Monoclinic Ga2GeTe4 from first principles

Ga2GeTe4 was derived from Sc2GeTe4 (C2/m) by replacing Sc by Ga.

We optimised the atoms and lattice with plane-wave PBEsol in VASP, keeping the symmetry. We then ran TASK (VASP) on the result. For comparison we relaxed it with the machine-learned potential MACE-MPA-0 and LDA (our DFT code).

Computing times, on virtual CPUs of a shared Intel Xeon server
Method | k-points | One run
PBEsol (VASP) | 10×6×10 | not given
LDA (our DFT code) | 10×6×10 | 93 s on 1 CPU
r2SCAN (GPAW) | 10×6×10 | not given
TASK (VASP) | 10×6×10 | not given
HSE06 (our DFT code) | 6×4×6 | 74 s on 4 CPUs
MACE-MPA-0 | n/a | under 1 s on 1 CPU
One run is the wall time to compute the 7-atom cell from scratch, at fixed geometry with those k-points, plus any analysis of its bands, orbitals and charges, which differs between methods.

TASK is a meta-GGA for band gaps, whose exchange depends strongly on the kinetic energy density, with LDA correlation. The density of states is a broadened average over interpolated bands, and can be 20% or more from the value at the Fermi level itself.

Property | Method and value
Formation energy (eV/atom) | PBEsol gives −0.130, MACE-MPA-0 gives −0.217, LDA gives −0.122
Volume per atom (Å³) | PBEsol gives 27.55, MACE-MPA-0 gives 30.34, LDA gives 26.80
Bulk modulus (GPa) | MACE-MPA-0 gives 25
Density of states at E_F (states/eV per atom) | PBEsol gives 0.29, TASK gives 0.22, LDA gives 0.29

It has no band gap in PBEsol, and the states at the Fermi level are mainly Te p.

At 0 K, MACE-MPA-0 finds no imaginary vibration in a supercell of 14 atoms.

The crystal is monoclinic (C2/m). Its primitive cell in extended XYZ format, in Å:
7
Lattice="0 4.288 0 -2.5654 0 6.4095 6.8949 -2.144 0.302" pbc="T T T"
Ga 3.136 0 2.249
Ga 1.194 2.144 4.462
Ge 0 0 0
Te 0.473 0 2.869
Te 3.857 2.144 3.843
Te 4.932 0 0.314
Te -0.603 2.144 6.398